Relaxed structures: LiCdGa2

In LiCdGa2, every Cd atom was replaced by Mg, Zn or Ag. Each began in the structure of LiCdGa2, and the atoms and the lattice relaxed within its symmetry.

LiMgGa2 (P2/m), relaxed in PBEsol (VASP):
{"group": "P2/m", "cell": {"a": 4.902, "b": 5.999, "c": 7.072, "beta": 104.22}, "sites": [["Ga", "2i", 0, 0.2259, 0], ["Ga", "4o", 0.2251, 0.2267, 0.6625], ["Li", "1d", 0.5, 0, 0], ["Li", "2m", 0.2811, 0, 0.3307], ["Mg", "1e", 0.5, 0.5, 0], ["Mg", "2n", 0.2467, 0.5, 0.3335]]}

LiZnGa2 (P2/m), relaxed in PBEsol (VASP):
{"group": "P2/m", "cell": {"a": 4.58, "b": 5.61, "c": 7.298, "beta": 101.24}, "sites": [["Ga", "2i", 0, 0.2484, 0], ["Ga", "4o", 0.2148, 0.2483, 0.6654], ["Li", "1d", 0.5, 0, 0], ["Li", "2m", 0.2776, 0, 0.3355], ["Zn", "1e", 0.5, 0.5, 0], ["Zn", "2n", 0.2901, 0.5, 0.3326]]}

LiAgGa2 (P2/m), relaxed in PBEsol (VASP):
{"group": "P2/m", "cell": {"a": 4.898, "b": 5.534, "c": 7.13, "beta": 102.77}, "sites": [["Ag", "1e", 0.5, 0.5, 0], ["Ag", "2n", 0.2859, 0.5, 0.331], ["Ga", "2i", 0, 0.2444, 0], ["Ga", "4o", 0.2099, 0.2437, 0.6636], ["Li", "1d", 0.5, 0, 0], ["Li", "2m", 0.2815, 0, 0.3343]]}

LiZnGa2 (P2/m), held on the lattice of LiCdGa2, relaxed in r2SCAN (VASP) (doubtful):
{"group": "P2/m", "cell": {"a": 4.93, "b": 5.844, "c": 7.558, "beta": 102.28}, "sites": [["Ga", "2i", 0, 0.2529, 0], ["Ga", "4o", 0.2108, 0.2529, 0.6661], ["Li", "1d", 0.5, 0, 0], ["Li", "2m", 0.2722, 0, 0.3376], ["Zn", "1e", 0.5, 0.5, 0], ["Zn", "2n", 0.2944, 0.5, 0.3346]]}

LiZnGa2 (P2/m), held on the lattice of LiCdGa2, relaxed in PBEsol (VASP):
{"group": "P2/m", "cell": {"a": 4.907, "b": 5.8, "c": 7.522, "beta": 102.29}, "sites": [["Ga", "2i", 0, 0.2527, 0], ["Ga", "4o", 0.2193, 0.2524, 0.6654], ["Li", "1d", 0.5, 0, 0], ["Li", "2m", 0.2687, 0, 0.3358], ["Zn", "1e", 0.5, 0.5, 0], ["Zn", "2n", 0.2848, 0.5, 0.334]]}
